Relaxed structures from a DFT study of P on S's site in CdS (F-43m)

They can include metastable forms and reference structures, such as a clean host or a free molecule. Learned potentials proposed many of the starting structures, and made any amorphous part.

A periodic cell (Cd27PS26, charge -1), relaxed in r2SCAN:
54
Lattice="-8.8163 0 8.8163 0 8.8163 8.8163 -8.8163 8.8163 0" pbc="T T T"
Cd -5.878 2.945 2.936
Cd -8.822 5.901 2.945
Cd -11.734 8.818 2.942
S -4.405 4.407 4.407
S -7.338 7.336 4.418
S -10.294 10.289 4.423
Cd -8.819 2.947 5.902
Cd -2.936 2.943 5.877
Cd -11.753 5.881 5.878
Cd -5.882 5.885 5.876
Cd -14.689 8.817 5.89
Cd -8.817 8.817 5.862
S -7.331 4.417 7.339
S -10.28 7.342 7.349
S -4.405 7.346 7.345
S -13.207 10.286 7.333
S -7.344 10.284 7.342
S -10.281 13.224 7.347
Cd -11.728 2.947 8.812
Cd -14.685 5.902 8.808
Cd -8.815 5.864 8.815
Cd -2.937 5.884 8.819
Cd -11.766 8.817 8.813
Cd -5.876 8.822 8.813
Cd -8.814 11.76 8.815
Cd -17.575 8.872 8.87
Cd -14.736 11.711 8.86
S -10.29 4.416 10.299
S -13.21 7.335 10.291
S -7.345 7.343 10.285
P -16.156 10.298 10.285
S -10.287 10.285 10.285
S -4.4 10.283 10.285
S -13.213 13.235 10.274
S -7.345 13.229 10.285
S -10.293 16.151 10.278
Cd -11.751 5.885 11.748
Cd -14.745 8.867 11.7
Cd -17.582 11.712 11.708
Cd -8.817 8.823 11.754
Cd -11.78 11.762 11.756
Cd -14.692 14.681 11.754
S -10.282 7.346 13.226
S -13.217 10.269 13.228
S -7.346 10.284 13.228
S -16.17 13.234 13.234
S -10.284 13.215 13.224
S -13.223 16.158 13.221
Cd -8.807 5.884 14.692
Cd -11.754 8.831 14.691
Cd -14.688 11.761 14.667
S -10.287 10.267 16.158
S -13.222 13.216 16.163
S -16.166 16.152 16.152

A periodic cell (Cd27PS26, charge +1), relaxed in r2SCAN:
54
Lattice="-8.8163 0 8.8163 0 8.8163 8.8163 -8.8163 8.8163 0" pbc="T T T"
Cd -5.925 5.913 0.016
Cd -8.852 5.916 2.944
Cd -11.719 8.753 2.983
Cd -3.487 6.432 3.127
Cd -8.55 11.5 3.626
S -4.383 4.439 4.299
S -7.42 7.463 4.375
S -10.325 10.125 4.63
Cd -5.868 5.985 5.738
Cd -2.959 3.007 5.869
Cd -0.056 5.907 5.873
Cd -11.713 5.848 5.989
Cd -8.841 8.668 6.134
Cd -5.725 11.782 6.14
S -7.27 4.429 7.106
S -4.429 7.358 7.308
S -13.214 10.293 7.297
S -10.296 13.235 7.339
S -7.332 10.263 7.436
S -10.28 7.182 7.626
Cd -5.861 3.004 8.693
Cd -0.083 8.777 8.694
Cd -8.58 5.7 8.83
Cd -2.968 5.897 8.788
Cd -11.786 8.873 8.833
Cd -2.761 11.524 8.828
Cd -8.84 11.778 8.832
Cd -5.849 8.792 8.884
P -16.615 10.71 9.917
S -9.345 3.463 10.119
S -13.236 13.224 10.241
S -10.303 16.155 10.246
S -7.313 7.272 10.34
S -13.588 7.707 10.269
S -4.336 10.249 10.337
S -10.315 10.307 10.303
S -7.373 13.251 10.295
Cd -8.818 8.826 11.692
Cd -15.153 9.282 11.735
Cd -5.886 11.761 11.683
Cd -11.8 11.792 11.759
Cd -14.618 14.667 11.8
S -10.319 7.319 13.127
S -7.308 10.248 13.149
S -13.348 10.351 13.199
S -10.317 13.246 13.216
S -13.163 16.105 13.303
S -15.995 13.265 13.453
Cd -11.863 8.81 14.565
Cd -8.8 11.741 14.567
Cd -5.867 8.818 14.66
S -10.304 10.202 15.926
S -16.167 16.157 16.116
S -13.06 13.22 16.44

A periodic cell (Cd27PS26, charge +1, atomic moments summing to 1.2 μB), relaxed in r2SCAN:
54
Lattice="-8.8163 0 8.8163 0 8.8163 8.8163 -8.8163 8.8163 0" pbc="T T T"
Cd -5.879 5.884 0.01
Cd -8.803 5.885 2.935
Cd -2.942 5.882 2.941
Cd -0.03 2.959 2.965
S -4.406 4.396 4.404
S -7.33 7.351 4.403
S -10.286 10.268 4.414
Cd -2.935 2.957 5.878
Cd -11.751 5.877 5.879
Cd -5.866 5.883 5.868
Cd -0.002 5.879 5.882
Cd -8.801 8.808 5.886
Cd -2.936 8.777 5.875
Cd -5.87 11.753 5.889
S -7.352 4.407 7.341
S -10.285 7.343 7.346
S -13.216 10.268 7.342
S -7.343 10.279 7.345
S -4.411 7.33 7.359
S -10.277 13.215 7.354
Cd -8.842 0.072 8.777
Cd -5.857 2.959 8.775
Cd -8.813 5.896 8.815
Cd -2.931 5.881 8.812
Cd -11.746 8.809 8.83
Cd -5.881 8.824 8.818
Cd -8.807 11.746 8.823
Cd -2.951 11.758 8.811
S -10.283 4.402 10.277
S -7.346 7.345 10.285
S -13.23 7.353 10.3
P -16.153 10.272 10.291
S -10.284 10.28 10.286
S -4.404 10.279 10.285
S -13.226 13.212 10.291
S -7.346 13.219 10.285
S -10.268 16.173 10.274
Cd -5.878 5.896 11.75
Cd -8.813 8.824 11.75
Cd -2.944 8.811 11.744
Cd -5.884 11.749 11.746
Cd -14.669 8.884 11.785
Cd -11.742 11.753 11.759
S -10.271 7.328 13.217
S -7.346 10.279 13.225
S -16.151 13.214 13.223
S -10.28 13.235 13.216
S -13.219 16.155 13.224
S -13.184 10.288 13.262
Cd -5.884 8.81 14.681
Cd -8.818 11.761 14.677
S -10.319 10.295 16.124
S -13.228 13.234 16.167
S -16.17 16.17 16.173

A periodic cell (Cd27PS26, charge +3, atomic moments summing to 1.1 μB), relaxed in r2SCAN:
54
Lattice="-8.8163 0 8.8163 0 8.8163 8.8163 -8.8163 8.8163 0" pbc="T T T"
Cd -3.176 6.108 3.205
Cd -5.671 8.615 3.252
Cd -8.786 11.735 3.682
S -4.376 4.315 4.38
S -7.434 7.354 4.406
S -10.376 10.158 4.577
Cd -5.843 5.885 5.776
Cd -5.887 0.024 5.877
Cd -11.745 5.883 5.89
Cd -8.824 8.756 6.042
Cd -11.796 11.748 6.001
Cd -5.811 11.77 6.049
Cd -8.804 14.737 5.998
S -7.351 4.416 7.162
S -4.408 7.335 7.284
S -13.281 10.257 7.431
S -7.328 10.263 7.393
S -10.286 13.222 7.373
S -10.331 7.284 7.457
Cd -5.783 3.164 8.653
Cd -8.609 5.972 8.673
Cd -0.221 8.711 8.652
Cd -3.032 11.557 8.67
Cd -2.959 5.901 8.791
Cd -5.847 8.784 8.823
Cd -8.82 11.749 8.824
Cd -11.734 8.862 8.869
Cd -5.927 14.672 8.864
P -8.167 2.28 9.861
S -9.601 3.713 10.019
S -7.32 7.314 10.306
S -13.258 7.369 10.292
S -10.279 10.294 10.306
S -4.38 10.254 10.298
S -13.244 13.246 10.292
S -7.364 13.205 10.297
S -10.312 16.175 10.294
Cd -8.795 8.835 11.709
Cd -5.901 11.73 11.701
Cd -11.743 11.784 11.713
Cd -8.843 14.672 11.71
Cd -14.641 14.748 11.781
Cd -11.794 17.599 11.778
S -10.206 7.303 13.203
S -7.316 10.247 13.183
S -13.236 10.369 13.236
S -10.331 13.261 13.188
S -13.219 16.167 13.288
S -16.025 13.317 13.395
Cd -8.819 11.762 14.501
Cd -11.761 8.781 14.604
S -10.291 10.285 15.986
S -16.133 16.216 16.239
S -13.159 13.275 16.272

A periodic cell (Cd27PS26, atomic moments summing to 0.6 μB), relaxed in r2SCAN:
54
Lattice="-8.8163 0 8.8163 0 8.8163 8.8163 -8.8163 8.8163 0" pbc="T T T"
Cd -5.875 5.875 0.005
Cd -8.822 5.876 2.947
Cd -11.745 8.82 2.935
Cd -5.907 8.824 2.925
Cd -2.949 5.883 2.959
S -4.401 4.381 4.421
S -7.341 7.317 4.425
S -10.244 10.301 4.378
Cd -11.758 5.882 5.889
Cd -5.864 5.877 5.881
Cd -14.715 8.827 5.912
Cd -8.801 8.813 5.871
Cd -2.94 8.812 5.886
Cd -11.754 11.737 5.885
Cd -8.829 14.691 5.89
S -7.374 4.434 7.34
S -10.302 7.373 7.349
S -7.34 10.275 7.349
S -4.409 7.334 7.357
S -13.268 10.311 7.402
S -10.287 13.193 7.353
Cd -8.833 5.914 8.82
Cd -2.934 5.876 8.808
Cd -17.613 8.827 8.842
Cd -11.776 8.827 8.842
Cd -5.877 8.817 8.825
Cd -8.807 11.745 8.828
Cd -2.936 11.748 8.814
Cd -5.933 3.032 8.869
S -10.302 4.424 10.281
S -13.22 7.324 10.299
S -7.349 7.348 10.303
P -16.166 10.242 10.291
S -10.287 10.28 10.3
S -4.408 10.28 10.295
S -13.209 13.243 10.316
S -7.346 13.214 10.294
S -10.296 16.139 10.289
Cd -8.771 3.023 11.726
Cd -8.822 8.823 11.776
Cd -11.762 11.746 11.777
Cd -5.887 11.751 11.764
Cd -14.679 14.73 11.78
S -10.286 7.33 13.235
S -13.214 10.254 13.236
S -7.354 10.285 13.246
S -10.293 13.22 13.237
S -16.138 13.242 13.253
S -13.216 16.193 13.255
Cd -14.673 11.738 14.691
Cd -8.842 11.751 14.717
S -10.3 10.259 16.168
S -13.222 13.214 16.169
S -16.171 16.134 16.166

A periodic cell (Cd27PS26, charge +2, atomic moments summing to 0.5 μB), relaxed in r2SCAN:
54
Lattice="-8.8163 0 8.8163 0 8.8163 8.8163 -8.8163 8.8163 0" pbc="T T T"
Cd -3.172 6.097 3.179
Cd -5.712 8.643 3.195
Cd -8.735 11.728 3.602
S -4.375 4.316 4.366
S -7.44 7.361 4.382
S -10.355 10.178 4.564
Cd -5.862 5.878 5.763
Cd -5.9 0.029 5.918
Cd -11.75 5.882 5.903
Cd -8.833 8.75 6.036
Cd -11.808 11.737 5.999
Cd -5.809 11.778 6.046
Cd -8.811 14.764 6.014
S -7.318 4.407 7.161
S -4.426 7.333 7.258
S -7.329 10.261 7.388
S -10.285 13.212 7.359
S -10.308 7.266 7.477
S -13.305 10.298 7.46
Cd -8.63 5.874 8.73
Cd -2.929 11.571 8.705
Cd -5.884 3.119 8.821
Cd -2.956 5.911 8.763
Cd -5.841 8.78 8.821
Cd -11.739 8.87 8.837
Cd -0.17 8.866 8.781
Cd -8.82 11.751 8.826
Cd -5.937 14.68 8.83
P -8.08 2.184 9.898
S -9.582 3.669 9.978
S -7.318 7.309 10.298
S -13.261 7.37 10.276
S -10.282 10.289 10.306
S -4.372 10.252 10.282
S -7.36 13.209 10.295
S -13.209 13.287 10.289
S -10.332 16.164 10.264
Cd -8.781 8.833 11.707
Cd -5.894 11.714 11.691
Cd -11.742 11.805 11.708
Cd -8.869 14.685 11.688
Cd -14.634 14.745 11.788
Cd -11.776 17.595 11.771
S -10.214 7.299 13.183
S -7.315 10.252 13.189
S -13.267 10.377 13.197
S -10.322 13.264 13.196
S -13.22 16.186 13.306
S -16.036 13.336 13.412
Cd -8.829 11.756 14.547
Cd -11.799 8.778 14.567
S -10.33 10.241 15.93
S -13.147 13.254 16.29
S -16.176 16.244 16.269

A periodic cell (Cd64PS63, charge -1), relaxed in r2SCAN:
128
Lattice="-11.755 0 11.755 0 11.755 11.755 -11.755 11.755 0" pbc="T T T"
Cd -5.867 2.939 2.937
Cd -8.819 5.89 2.936
Cd -2.942 5.882 2.941
Cd -11.756 8.847 2.939
Cd -5.875 8.814 2.94
Cd -14.662 11.758 2.937
S -4.412 4.411 4.414
S -7.341 7.341 4.413
S -10.27 10.261 4.43
S -13.247 13.24 4.432
Cd -11.754 11.758 5.847
Cd -8.819 2.939 5.887
Cd -2.942 2.943 5.881
Cd -11.757 5.879 5.882
Cd -5.878 5.88 5.877
Cd -0.003 5.883 5.881
Cd -14.691 8.819 5.875
Cd -8.815 8.815 5.88
Cd -2.939 8.818 5.878
Cd -17.63 11.754 5.879
Cd -5.875 11.755 5.88
S -7.341 4.411 7.343
S -10.284 7.344 7.347
S -4.408 7.344 7.347
S -13.22 10.284 7.349
S -16.162 13.222 7.347
S -10.286 13.222 7.345
S -7.342 10.278 7.351
S -13.23 16.166 7.352
Cd -5.874 2.943 8.812
Cd -14.69 5.874 8.82
Cd -8.814 5.883 8.812
Cd -2.938 5.88 8.816
Cd -17.635 8.819 8.819
Cd -11.756 8.813 8.815
Cd -5.877 8.818 8.815
Cd -0.002 8.815 8.814
Cd -20.572 11.758 8.846
Cd -14.696 11.754 8.814
Cd -8.818 11.759 8.805
Cd -2.941 11.755 8.814
Cd -11.753 14.694 8.806
Cd -11.753 2.937 8.851
S -10.264 4.428 10.263
S -13.219 7.343 10.291
S -7.341 7.35 10.28
S -16.16 10.284 10.289
S -10.283 10.284 10.285
S -4.412 10.278 10.281
S -19.077 13.24 10.261
S -13.224 13.225 10.286
S -7.346 13.219 10.286
S -16.158 16.167 10.28
S -10.288 16.161 10.287
S -13.229 19.096 10.281
Cd -14.66 2.937 11.758
Cd -11.751 5.845 11.759
Cd -17.628 5.88 11.753
Cd -5.873 5.883 11.752
Cd -20.572 8.848 11.754
Cd -14.695 8.813 11.754
Cd -8.818 8.808 11.756
Cd -2.941 8.816 11.753
Cd -23.46 11.803 11.806
Cd -17.663 11.758 11.756
Cd -11.758 11.754 11.752
Cd -5.866 11.759 11.757
Cd -20.618 14.646 11.8
Cd -14.704 14.694 11.757
Cd -8.814 14.697 11.752
Cd -11.753 17.645 11.757
S -13.246 4.428 13.246
S -16.163 7.344 13.226
S -10.285 7.344 13.225
S -19.079 10.26 13.241
S -13.225 10.284 13.227
S -7.346 10.284 13.222
P -22.04 13.224 13.225
S -16.166 13.223 13.223
S -10.285 13.222 13.225
S -4.405 13.222 13.226
S -19.079 16.184 13.203
S -13.224 16.161 13.222
S -7.347 16.161 13.228
S -16.162 19.1 13.223
S -10.285 19.103 13.225
S -13.245 22.016 13.208
Cd -20.621 11.799 14.643
Cd -23.461 14.646 14.647
Cd -11.754 8.808 14.692
Cd -14.705 11.759 14.692
Cd -8.814 11.754 14.696
Cd -17.668 14.693 14.69
Cd -11.758 14.697 14.696
Cd -20.575 17.601 14.69
Cd -14.699 17.634 14.695
Cd -17.63 20.569 14.695
S -13.23 7.349 16.169
S -16.159 10.278 16.168
S -10.288 10.284 16.164
S -19.082 13.201 16.183
S -13.224 13.22 16.163
S -7.346 13.225 16.164
S -22.06 16.184 16.186
S -16.164 16.155 16.16
S -10.282 16.161 16.163
S -19.106 19.099 16.159
S -13.222 19.095 16.161
S -16.164 22.04 16.16
Cd -11.754 11.759 17.643
Cd -20.574 14.692 17.598
Cd -14.698 14.696 17.636
Cd -17.636 17.63 17.629
Cd -20.57 20.568 17.634
S -13.229 10.278 19.098
S -16.163 13.219 19.103
S -10.284 13.222 19.105
S -19.105 16.155 19.102
S -13.22 16.155 19.103
S -22.041 19.1 19.103
S -16.163 19.097 19.102
S -19.104 22.04 19.1
Cd -17.629 14.696 20.568
Cd -20.57 17.635 20.567
S -13.244 13.201 22.022
S -16.162 16.155 22.046
S -19.104 19.095 22.043
S -22.057 22.016 22.019

A periodic cell (Cd64PS63, charge +1), relaxed in r2SCAN:
128
Lattice="-11.755 0 11.755 0 11.755 11.755 -11.755 11.755 0" pbc="T T T"
Cd -5.842 5.83 0.02
Cd -8.849 8.835 0.015
Cd -14.658 11.7 2.966
Cd -8.96 11.905 3.058
Cd -3.249 6.195 3.23
Cd -11.416 14.36 3.603
S -4.381 4.33 4.399
S -7.346 7.364 4.372
S -10.379 10.324 4.4
S -13.274 13.09 4.611
Cd -5.883 5.867 5.834
Cd -8.83 8.857 5.815
Cd -14.681 8.779 5.933
Cd -17.612 11.725 5.907
Cd -14.705 14.68 5.99
Cd -11.735 17.649 5.989
Cd -11.783 11.635 6.09
Cd -8.69 14.726 6.09
S -7.305 4.382 7.282
S -4.387 7.329 7.284
S -10.293 7.395 7.294
S -7.349 10.293 7.301
S -16.176 13.19 7.413
S -10.251 13.193 7.399
S -13.205 16.148 7.395
S -13.247 10.173 7.51
Cd -8.731 5.958 8.667
Cd -5.867 8.811 8.747
Cd -3.014 11.676 8.67
Cd -5.894 2.95 8.836
Cd -2.948 5.892 8.819
Cd -0.006 8.837 8.837
Cd -20.566 11.756 8.82
Cd -14.644 5.836 8.869
Cd -11.728 8.704 8.937
Cd -17.615 8.805 8.866
Cd -14.714 11.734 8.895
Cd -8.773 11.716 8.863
Cd -11.728 14.671 8.861
Cd -5.76 14.674 8.939
Cd -8.791 17.658 8.897
S -10.176 4.421 10.041
S -7.317 7.352 10.239
S -4.41 10.258 10.24
S -10.252 10.241 10.322
S -19.121 13.238 10.298
S -13.206 13.202 10.316
S -7.3 13.194 10.323
S -10.262 16.147 10.317
S -16.154 16.16 10.28
S -13.219 19.096 10.282
S -13.164 7.202 10.434
S -16.171 10.256 10.376
Cd -8.843 3.008 11.695
Cd -11.538 5.704 11.706
Cd -5.86 5.899 11.729
Cd -2.957 8.802 11.732
Cd -14.638 8.788 11.774
Cd -8.769 8.771 11.772
Cd -11.719 11.737 11.769
Cd -5.828 11.712 11.772
Cd -17.648 11.793 11.77
Cd -14.681 14.701 11.753
Cd -8.792 14.664 11.77
Cd -11.758 17.624 11.755
S -12.366 3.553 13.011
P -22.552 13.734 12.951
S -10.243 7.265 13.226
S -16.229 7.418 13.241
S -7.301 10.242 13.237
S -13.197 10.269 13.239
S -19.28 10.466 13.246
S -16.154 13.231 13.23
S -10.255 13.197 13.244
S -4.323 13.185 13.225
S -7.327 16.14 13.239
S -19.087 16.179 13.183
S -13.218 16.159 13.233
S -16.157 19.096 13.223
S -10.289 19.095 13.23
S -13.239 22.027 13.186
Cd -11.685 8.804 14.642
Cd -17.768 8.959 14.647
Cd -5.859 14.631 14.641
Cd -8.774 11.719 14.691
Cd -14.674 11.765 14.683
Cd -17.612 14.744 14.658
Cd -11.741 14.686 14.685
Cd -20.509 17.602 14.719
Cd -14.691 17.634 14.696
Cd -8.819 17.619 14.684
Cd -17.601 20.545 14.734
Cd -11.799 20.554 14.659
S -16.175 10.288 16.127
S -13.141 7.325 16.158
S -10.239 10.236 16.152
S -13.209 13.218 16.16
S -7.292 13.183 16.151
S -19.136 13.321 16.156
S -16.162 16.17 16.171
S -10.274 16.152 16.16
S -19.065 19.072 16.209
S -13.228 19.103 16.17
S -16.13 22.007 16.209
S -21.902 16.216 16.366
Cd -14.678 8.829 17.592
Cd -11.719 11.734 17.582
Cd -17.664 11.776 17.571
Cd -14.684 14.694 17.619
Cd -8.787 14.666 17.581
Cd -11.747 17.629 17.618
Cd -17.589 17.627 17.69
Cd -20.535 20.556 17.663
S -13.192 10.25 19.039
S -10.238 13.183 19.04
S -16.206 13.237 19.05
S -13.222 16.166 19.078
S -19.076 22.019 19.142
S -22.003 19.117 19.169
S -16.127 19.071 19.192
S -18.987 16.191 19.266
Cd -11.721 14.667 20.47
S -13.232 13.119 21.797
S -19.068 19.113 22.131
S -22.05 22.062 22.053
S -16.014 16.108 22.189
Cd -11.823 11.78 23.448
Cd -14.516 14.483 23.461

A periodic cell (Cd64PS63, charge +3, atomic moments summing to 1.1 μB), relaxed in r2SCAN:
128
Lattice="-11.755 0 11.755 0 11.755 11.755 -11.755 11.755 0" pbc="T T T"
Cd -8.798 5.854 2.944
Cd -3.224 6.154 3.265
Cd -8.474 11.415 3.288
Cd -11.721 14.66 3.734
S -4.385 4.33 4.417
S -7.313 7.332 4.392
S -10.333 10.264 4.41
S -13.325 13.081 4.565
Cd -5.869 5.853 5.886
Cd -8.806 8.779 5.878
Cd -11.741 11.658 6.024
Cd -14.746 14.679 6.017
Cd -8.717 14.679 6.024
Cd -11.737 17.682 6.02
S -7.301 4.349 7.324
S -10.304 7.342 7.318
S -4.377 7.314 7.332
S -7.333 10.27 7.319
S -13.252 10.213 7.405
S -16.189 13.164 7.405
S -10.265 13.202 7.364
S -13.203 16.139 7.372
Cd -8.72 5.933 8.683
Cd -2.992 11.658 8.685
Cd -17.622 8.807 8.815
Cd -11.74 8.784 8.849
Cd -5.86 8.798 8.799
Cd -8.782 11.721 8.836
Cd -5.843 14.678 8.85
Cd -14.683 17.622 8.844
Cd -14.684 11.724 8.858
Cd -17.622 14.667 8.852
Cd -11.731 14.669 8.851
Cd -8.785 17.622 8.858
Cd -11.728 20.559 8.852
S -10.266 4.425 10.084
S -13.245 7.302 10.302
S -7.332 7.325 10.276
S -16.171 10.257 10.306
S -10.272 10.257 10.292
S -4.389 10.267 10.276
S -19.133 13.191 10.319
S -13.21 13.198 10.288
S -7.32 13.208 10.292
S -16.152 16.135 10.299
S -10.261 16.146 10.288
S -13.199 19.089 10.299
Cd -8.672 3.177 11.528
Cd -0.238 11.605 11.528
Cd -11.549 5.995 11.559
Cd -3.054 14.487 11.559
Cd -8.777 8.82 11.748
Cd -5.88 11.715 11.748
Cd -17.595 17.644 11.742
Cd -14.704 20.533 11.743
Cd -14.663 8.837 11.752
Cd -11.727 11.75 11.755
Cd -17.584 11.768 11.755
Cd -14.657 14.682 11.755
Cd -8.811 14.665 11.755
Cd -11.744 17.595 11.755
Cd -5.898 17.6 11.752
Cd -8.829 20.521 11.755
P -11.169 2.353 12.836
S -12.603 3.784 12.941
S -16.138 7.318 13.187
S -10.271 7.323 13.223
S -19.091 10.273 13.182
S -13.209 10.275 13.218
S -7.324 10.261 13.236
S -16.133 13.203 13.219
S -10.265 13.201 13.227
S -4.386 13.209 13.223
S -13.208 16.145 13.227
S -7.338 16.145 13.217
S -19.101 16.153 13.226
S -16.157 19.094 13.233
S -10.266 19.067 13.218
S -13.216 22.037 13.227
Cd -8.76 5.92 14.672
Cd -17.615 8.799 14.661
Cd -11.732 8.841 14.664
Cd -14.671 11.738 14.699
Cd -8.801 11.74 14.689
Cd -2.98 11.702 14.672
Cd -17.573 14.688 14.652
Cd -11.736 14.674 14.683
Cd -5.899 14.674 14.666
Cd -14.677 17.616 14.677
Cd -11.746 20.511 14.652
Cd -17.62 20.559 14.706
S -16.15 10.249 16.147
S -10.255 10.246 16.149
S -7.31 13.193 16.148
S -16.171 16.166 16.138
S -13.229 19.109 16.137
S -13.136 7.321 16.172
S -13.208 13.203 16.152
S -19.078 13.271 16.168
S -10.267 16.145 16.152
S -19.086 19.096 16.177
S -16.159 22.024 16.176
S -21.895 16.262 16.32
Cd -14.667 8.807 17.641
Cd -17.592 11.743 17.636
Cd -11.736 11.725 17.585
Cd -14.693 14.686 17.573
Cd -8.786 14.676 17.585
Cd -17.608 17.634 17.626
Cd -11.748 17.632 17.573
Cd -14.695 20.548 17.625
Cd -20.547 20.572 17.637
Cd -17.633 23.487 17.636
S -10.244 13.182 19.043
S -13.243 16.18 19.034
S -13.165 10.237 19.079
S -16.158 13.241 19.076
S -16.163 19.1 19.104
S -19.087 22.025 19.116
S -19.03 16.189 19.161
S -21.98 19.126 19.16
Cd -11.745 14.685 20.381
Cd -8.808 11.748 20.535
Cd -14.685 17.625 20.519
S -13.239 13.202 21.84
S -16.118 16.182 22.057
S -19.073 19.107 22.06
S -22.007 22.067 22.073

A periodic cell (Cd64PS63, atomic moments summing to 0.6 μB), relaxed in r2SCAN:
128
Lattice="-11.755 0 11.755 0 11.755 11.755 -11.755 11.755 0" pbc="T T T"
Cd -2.919 0.005 2.922
Cd -2.95 5.89 2.944
Cd -11.756 8.822 2.935
Cd -5.873 8.808 2.947
Cd -8.841 11.759 2.926
S -4.402 4.398 4.409
S -7.34 7.331 4.413
S -10.275 10.255 4.426
S -13.169 13.248 4.354
Cd -5.882 0.008 5.879
Cd -5.874 5.868 5.88
Cd -0.003 5.889 5.888
Cd -14.691 8.824 5.875
Cd -8.806 8.804 5.885
Cd -2.939 8.813 5.878
Cd -5.867 11.746 5.886
Cd -11.738 11.758 5.856
Cd -14.672 14.683 5.856
S -10.293 7.347 7.348
S -4.408 7.338 7.347
S -13.225 10.305 7.335
S -16.163 13.235 7.348
S -10.283 13.225 7.341
S -13.223 16.153 7.341
S -7.348 4.4 7.353
S -7.344 10.277 7.351
Cd -8.838 0.012 8.843
Cd -14.699 5.885 8.815
Cd -8.813 5.893 8.804
Cd -17.638 8.827 8.821
Cd -11.758 8.833 8.807
Cd -5.877 8.813 8.815
Cd -0.012 8.804 8.807
Cd -2.951 11.746 8.805
Cd -14.693 11.762 8.819
Cd -8.814 11.758 8.81
Cd -17.655 14.687 8.838
Cd -11.748 14.694 8.812
Cd -14.697 17.622 8.811
S -10.313 4.446 10.263
S -7.349 7.345 10.288
S -13.238 7.372 10.278
S -16.179 10.309 10.288
S -10.285 10.289 10.284
S -4.414 10.277 10.284
S -13.222 13.228 10.285
S -7.346 13.222 10.284
S -19.16 13.256 10.345
S -16.168 16.155 10.287
S -10.284 16.161 10.284
S -13.231 19.086 10.28
Cd -11.77 5.914 11.749
Cd -2.946 8.806 11.745
Cd -8.876 3.044 11.802
Cd -5.868 5.89 11.751
Cd -20.572 8.822 11.754
Cd -14.707 8.836 11.755
Cd -8.816 8.825 11.755
Cd -23.493 11.762 11.766
Cd -17.657 11.766 11.774
Cd -11.755 11.76 11.755
Cd -5.874 11.759 11.752
Cd -14.693 14.695 11.759
Cd -8.815 14.695 11.753
Cd -11.753 17.633 11.755
Cd -5.878 17.632 11.752
S -13.243 4.434 13.207
S -16.163 7.345 13.219
S -10.285 7.353 13.228
S -19.091 10.263 13.237
S -13.226 10.289 13.226
S -7.345 10.289 13.226
P -22.041 13.179 13.223
S -16.165 13.227 13.226
S -10.286 13.226 13.225
S -4.406 13.226 13.225
S -19.083 16.193 13.247
S -13.224 16.163 13.226
S -7.348 16.162 13.224
S -16.165 19.102 13.232
S -10.286 19.097 13.223
S -13.239 22.017 13.211
Cd -11.702 3.036 14.654
Cd -8.802 5.913 14.708
Cd -11.756 8.826 14.697
Cd -5.867 8.835 14.696
Cd -14.698 11.76 14.697
Cd -8.818 11.761 14.695
Cd -17.639 14.685 14.711
Cd -11.757 14.696 14.696
Cd -5.88 14.695 14.69
Cd -14.694 17.633 14.697
Cd -8.82 17.634 14.693
S -13.221 7.343 16.163
S -16.158 10.276 16.165
S -10.287 10.291 16.169
S -19.083 13.197 16.178
S -13.226 13.224 16.166
S -7.35 13.229 16.166
S -22.013 16.194 16.188
S -16.164 16.164 16.167
S -10.289 16.163 16.165
S -19.09 19.128 16.179
S -13.226 19.101 16.164
S -16.151 22.062 16.166
Cd -8.816 8.837 17.647
Cd -11.759 11.761 17.64
Cd -20.548 14.68 17.624
Cd -14.698 14.696 17.635
Cd -8.826 14.696 17.636
Cd -17.629 17.639 17.637
Cd -11.761 17.634 17.633
S -13.228 10.277 19.098
S -16.164 13.222 19.101
S -10.291 13.23 19.11
S -19.098 16.162 19.101
S -13.231 16.167 19.102
S -22.034 19.1 19.101
S -16.165 19.115 19.104
S -19.106 22.065 19.12
Cd -17.63 14.695 20.569
Cd -11.78 14.688 20.581
Cd -20.568 17.631 20.57
S -13.246 13.2 22.023
S -16.163 16.163 22.039
S -19.101 19.099 22.04
S -22.055 22.012 22.024
Cd -14.689 14.684 23.495
